Tetragonal Nb4Pb3 from first principles

Nb4Pb3 was derived from Nb4Sn3 (I4/mmm) by replacing Sn by Pb.

How was it computed?
VASP relaxed the cell in r2SCAN, with PBE PAW potentials (Nb_sv, Pb_d), a 500 eV cutoff, Gaussian smearing of 0.1 eV. A copy was also relaxed with PBEsol (VASP) and the machine-learned potential PET-OMat-S.

Computing times, on virtual CPUs of a shared Intel Xeon server
Method | k-points | One run
r2SCAN (VASP) | 10×10×10 | 3.2 min on 6 CPUs
PBEsol (VASP) | 10×10×10 | 3.3 min on 2 CPUs
rMS-RPBEl (VASP) | 10×10×10 | 5.7 min on 4 CPUs
PET-OMat-S | n/a | under 1 s on 1 CPU
One run is the wall time to compute the 7-atom cell from scratch, at fixed geometry with those k-points, plus any analysis of its bands, orbitals and charges, which differs between methods.

The density of states is a broadened average over interpolated bands, and can be 20% or more from the value at the Fermi level itself.

Where are the atoms?
The crystal is tetragonal, I4/mmm (No. 139), with a = 3.601 Å, c = 22.930 Å. Its sites are Nb 4e (0, 0, 0.1298), 4e (0, 0, 0.4312); Pb 2a (0, 0, 0), 4e (0, 0, 0.2984).

What does the calculation predict?
Formation energy (eV/atom): r2SCAN gives 0.145, PBEsol gives 0.168, PET-OMat-S gives 0.212
Volume per atom (Å³): r2SCAN gives 21.24, PBEsol gives 20.58, PET-OMat-S gives 22.27
Bulk modulus (GPa): PET-OMat-S gives 68
Density of states at E_F (states/eV per atom): r2SCAN gives 0.66, PBEsol gives 0.65

It has no band gap in r2SCAN, and the states at the Fermi level are mainly Nb d.

What is known of its stability?
At 0 K, PET-OMat-S finds no imaginary vibration in a supercell of 28 atoms. In r2SCAN it is unstable against its elements.